Relaxed structures: LuS

The crystal structure of LuS was changed from rocksalt to NiAs type, wurtzite or zinc blende. The composition was held, and the atoms and the lattice relaxed within each structure's symmetry.

LuS (P63/mmc), relaxed in PBEsol (VASP):
{"group": "P6_3/mmc", "cell": {"a": 3.624, "c": 6.736}, "sites": [["Lu", "2a", 0, 0, 0], ["S", "2c", "1/3", "2/3", 0.25]]}

LuS (P63mc), unstable to distortion according to a learned potential, relaxed in PBEsol (VASP):
{"group": "P6_3mc", "cell": {"a": 3.899, "c": 7.614}, "sites": [["Lu", "2b", "1/3", "2/3", 0.0205], ["S", "2b", "1/3", "2/3", 0.3555]]}

LuS (F-43m), relaxed in PBEsol (VASP):
{"group": "F-43m", "cell": {"a": 5.89}, "sites": [["Lu", "4a", 0, 0, 0], ["S", "4d", 0.25, 0.25, 0.75]]}
